Relaxed structures: CaMgTi2O6

In CaMgTi2O6, every Ti atom was replaced by Zr or Sn. Each began in the structure of CaMgTi2O6, and the atoms and the lattice relaxed within its symmetry.

CaMgTi2O6 (Pmn21), relaxed in r2SCAN (VASP):
{"group": "Pmn2_1", "cell": {"a": 7.493, "b": 5.402, "c": 5.213}, "sites": [["Ca", "2a", 0, 0.7006, 0.5106], ["Mg", "2a", 0, 0.1916, 0.9751], ["O", "2a", 0, 0.2749, 0.3688], ["O", "2a", 0, 0.7954, 0.0874], ["O", "4b", 0.1907, 0.4428, 0.8147], ["O", "4b", 0.1934, 0.9686, 0.7181], ["Ti", "4b", 0.2498, 0.7506, 0.9963]]}

CaMgZr2O6 (Pmn21), unstable to distortion according to a learned potential, relaxed in PBEsol (VASP):
{"group": "Pmn2_1", "cell": {"a": 7.88, "b": 5.639, "c": 5.427}, "sites": [["Ca", "2a", 0, 0.6981, 0.509], ["Mg", "2a", 0, 0.2035, 0.9882], ["O", "2a", 0, 0.2975, 0.3564], ["O", "2a", 0, 0.8216, 0.1063], ["O", "4b", 0.1818, 0.4303, 0.8257], ["O", "4b", 0.1849, 0.949, 0.6953], ["Zr", "4b", 0.2493, 0.2477, 0.4991]]}

CaMgSn2O6 (Pmn21), relaxed in PBEsol (VASP):
{"group": "Pmn2_1", "cell": {"a": 7.806, "b": 5.589, "c": 5.372}, "sites": [["Ca", "2a", 0, 0.6965, 0.512], ["Mg", "2a", 0, 0.1887, 0.9759], ["O", "2a", 0, 0.2985, 0.3521], ["O", "2a", 0, 0.8227, 0.1115], ["O", "4b", 0.179, 0.9595, 0.7037], ["O", "4b", 0.1825, 0.4335, 0.8225], ["Sn", "4b", 0.2493, 0.2496, 0.4981]]}

CaMgSn2O6 (Pmn21), held on the lattice of CaMgTi2O6, relaxed in r2SCAN (VASP):
{"group": "Pmn2_1", "cell": {"a": 7.492, "b": 5.403, "c": 5.212}, "sites": [["Ca", "2a", 0, 0.6909, 0.5129], ["Mg", "2a", 0, 0.182, 0.9737], ["O", "2a", 0, 0.2982, 0.3429], ["O", "2a", 0, 0.824, 0.1155], ["O", "4b", 0.1781, 0.9576, 0.7012], ["O", "4b", 0.1813, 0.4283, 0.8285], ["Sn", "4b", 0.2488, 0.251, 0.4977]]}

CaMgSn2O6 (Pmn21), held on the lattice of CaMgTi2O6, relaxed in PBEsol (VASP):
{"group": "Pmn2_1", "cell": {"a": 7.467, "b": 5.385, "c": 5.198}, "sites": [["Ca", "2a", 0, 0.6894, 0.513], ["Mg", "2a", 0, 0.1809, 0.9738], ["O", "2a", 0, 0.3012, 0.3413], ["O", "2a", 0, 0.8259, 0.1191], ["O", "4b", 0.1768, 0.9558, 0.6991], ["O", "4b", 0.1808, 0.4268, 0.8299], ["Sn", "4b", 0.2488, 0.2512, 0.4974]]}
